Zn7S3Te3Se (Cm)

This crystal was modelled from Zn7S3Te4 (Imm2; itself made from ZnTe by substitution) by replacing 25% of the Te by Se in an ordered pattern.

VASP relaxed the cell in r2SCAN, with PBE PAW potentials (S, Zn, Se, Te), a 450 eV cutoff, Gaussian smearing of 0.02 eV. That geometry also served for the hybrid HSE06 (VASP).

Computing times, on virtual CPUs of a shared Intel Xeon server
Method | k-points | One run
r2SCAN (VASP) | 6×6×6 | 7.9 min on 16 CPUs
HSE06 (VASP) | 3×3×3 | 13 min on 16 CPUs
One run is the wall time to compute the 14-atom cell from scratch, at fixed geometry with those k-points, plus any analysis of its bands, orbitals and charges, which differs between methods.

Spin-orbit coupling is left out of the properties listed below, though the crystal holds Te. The formation energy's elemental references include the S8 molecule.

Band gap (eV): r2SCAN gives 1.25, HSE06 gives 1.75
Formation energy (eV/atom): r2SCAN gives −0.736
Volume per atom (Å³): r2SCAN gives 23.61
Harmonic-mean electron mass (m_e): r2SCAN gives 0.148

In r2SCAN the gap is direct; the valence edge is mainly Te p; the conduction edge is mainly Zn s and S s. PBEsol in the program VASP disagrees on the band gap, giving 0.70 eV.

At 0 K, the machine-learned potential MACE-MPA-0 finds no imaginary vibration in a supercell of 56 atoms. Its r2SCAN energy of mixing from Zn7S3Te4 and Zn7S3Se4 in the Imm2 structure is +4 meV/atom.

data_Zn7S3Te3Se
_symmetry_space_group_name_H-M 'Cm'
_symmetry_Int_Tables_number 8
_cell_length_a 29.128
_cell_length_b 4.066
_cell_length_c 5.691
_cell_angle_alpha 90
_cell_angle_beta 101.26
_cell_angle_gamma 90
loop_
_atom_site_label
_atom_site_fract_x
_atom_site_fract_y
_atom_site_fract_z
S1 0.5618 0 0.31
S2 0.9998 0 0.7452
S3 0.4352 0 0.1829
Zn1 0.7874 0 0.2813
Zn2 0.2183 0 0.7466
Zn3 0.6308 0 0.1601
Zn4 0.0627 0 0.5373
Zn5 0.4984 0 0.9744
Zn6 0.9373 0 0.4128
Zn7 0.3651 0 0.8962
Se1 0.2908 0 0.0445
Te1 0.7121 0 0.4623
Te2 0.1368 0 0.8845
Te3 0.8633 0 0.6119